Relaxed structures: LaY2RhPd2Sn3

Films of LaY2RhPd2Sn3 with (010) faces were cut to different thicknesses. Each has the bulk's composition, and bare surfaces. Indices refer to the conventional cell of the ordered crystal (Amm2). On the hexagonal axes of the simpler crystal in which Y and La aren't told apart, (010) is of the type {10-10}. The in-plane lattice was held at the bulk's, and all atoms relaxed.

LaY2RhPd2Sn3 (Amm2), relaxed in PBEsol (VASP):
{"group": "Amm2", "cell": {"a": 4.012, "b": 12.929, "c": 7.484}, "sites": [["La", "2a", 0, 0, 0.0013], ["Pd", "4e", 0.5, 0.169, 0.088], ["Rh", "2a", 0, 0, 0.5848], ["Sn", "2b", 0.5, 0, 0.3404], ["Sn", "4e", 0.5, 0.128, 0.7114], ["Y", "4d", 0, 0.2039, 0.3858]]}

The (010) surface of LaY2RhPd2Sn3 (Amm2), 6.5 Å film, relaxed in r2SCAN (VASP):
9
Lattice="7.5634 0 0 0 4.0563 0 0 0 18.2724" pbc="T T F"
Y 0.823 0 6.67
Pd 3.067 2.028 7.152
Sn 5.98 2.028 7.192
La 3.957 0 9.136
Rh 6.95 0 9.136
Sn 1.142 2.028 9.136
Pd 3.067 2.028 11.12
Sn 5.98 2.028 11.08
Y 0.823 0 11.602

The (010) surface of LaY2RhPd2Sn3 (Amm2), 6.5 Å film, relaxed in PBEsol (VASP):
9
Lattice="7.4843 0 0 0 4.0123 0 0 0 18.2724" pbc="T T F"
Y 0.844 0 6.683
Pd 3.042 2.006 7.17
Sn 5.919 2.006 7.211
La 3.878 0 9.136
Rh 6.846 0 9.136
Sn 1.122 2.006 9.136
Pd 3.042 2.006 11.103
Sn 5.919 2.006 11.061
Y 0.844 0 11.59

The (010) surface of LaY2RhPd2Sn3 (Amm2), 12.9 Å film, relaxed in r2SCAN (VASP):
18
Lattice="7.5634 0 0 0 4.0563 0 0 0 24.7371" pbc="T T F"
Y 0.788 0 6.693
Pd 3.026 2.028 7.066
Sn 5.984 2.028 7.232
La 3.863 0 9.015
Rh 6.939 0 9.12
Sn 1.187 2.028 9.195
Sn 5.985 2.028 10.781
Pd 3.131 2.028 11.281
Y 0.886 0 11.803
Y 4.668 0 12.934
Pd 6.913 2.028 13.456
Sn 2.203 2.028 13.956
Sn 4.969 2.028 15.542
Rh 3.158 0 15.617
La 0.081 0 15.723
Sn 2.202 2.028 17.505
Pd 6.808 2.028 17.671
Y 4.57 0 18.044

The (010) surface of LaY2RhPd2Sn3 (Amm2), 12.9 Å film, relaxed in PBEsol (VASP):
18
Lattice="7.4843 0 0 0 4.0123 0 0 0 24.7371" pbc="T T F"
Y 0.808 0 6.74
Pd 3.005 2.006 7.123
Sn 5.916 2.006 7.275
La 3.805 0 9.053
Rh 6.853 0 9.147
Sn 1.176 2.006 9.227
Sn 5.915 2.006 10.796
Pd 3.099 2.006 11.291
Y 0.88 0 11.813
Y 4.622 0 12.924
Pd 6.841 2.006 13.446
Sn 2.172 2.006 13.941
Sn 4.919 2.006 15.51
Rh 3.111 0 15.591
La 0.062 0 15.684
Sn 2.173 2.006 17.462
Pd 6.747 2.006 17.615
Y 4.55 0 17.997

The (010) surface of LaY2RhPd2Sn3 (Amm2), 19.4 Å film, relaxed in r2SCAN (VASP):
27
Lattice="7.5634 0 0 0 4.0563 0 0 0 31.2019" pbc="T T F"
Y 0.782 0 6.647
Pd 3.022 2.028 7.019
Sn 5.98 2.028 7.191
La 3.855 0 8.971
Rh 6.935 0 9.072
Sn 1.184 2.028 9.15
Sn 5.969 2.028 10.734
Pd 3.126 2.028 11.243
Y 0.881 0 11.754
Y 4.649 0 12.933
Pd 6.904 2.028 13.385
Sn 2.211 2.028 13.922
La 0.012 0 15.601
Rh 3.152 0 15.601
Sn 4.987 2.028 15.601
Sn 2.211 2.028 17.28
Pd 6.904 2.028 17.817
Y 4.649 0 18.269
Y 0.881 0 19.448
Pd 3.126 2.028 19.959
Sn 5.969 2.028 20.467
Rh 6.935 0 22.13
Sn 1.184 2.028 22.052
La 3.855 0 22.231
Sn 5.98 2.028 24.01
Pd 3.022 2.028 24.183
Y 0.782 0 24.555

The (010) surface of LaY2RhPd2Sn3 (Amm2), 19.4 Å film, relaxed in PBEsol (VASP):
27
Lattice="7.4843 0 0 0 4.0123 0 0 0 31.2019" pbc="T T F"
Y 0.803 0 6.741
Pd 3.005 2.006 7.121
Sn 5.914 2.006 7.28
La 3.797 0 9.054
Rh 6.85 0 9.145
Sn 1.176 2.006 9.226
Sn 5.899 2.006 10.791
Pd 3.095 2.006 11.297
Y 0.876 0 11.805
Y 4.604 0 12.956
Pd 6.831 2.006 13.421
Sn 2.179 2.006 13.942
La 0.002 0 15.601
Rh 3.112 0 15.601
Sn 4.939 2.006 15.601
Sn 2.179 2.006 17.26
Pd 6.831 2.006 17.78
Y 4.604 0 18.246
Y 0.876 0 19.397
Pd 3.095 2.006 19.905
Sn 5.899 2.006 20.411
Sn 1.176 2.006 21.976
La 3.797 0 22.148
Rh 6.85 0 22.056
Sn 5.914 2.006 23.922
Pd 3.005 2.006 24.081
Y 0.803 0 24.461
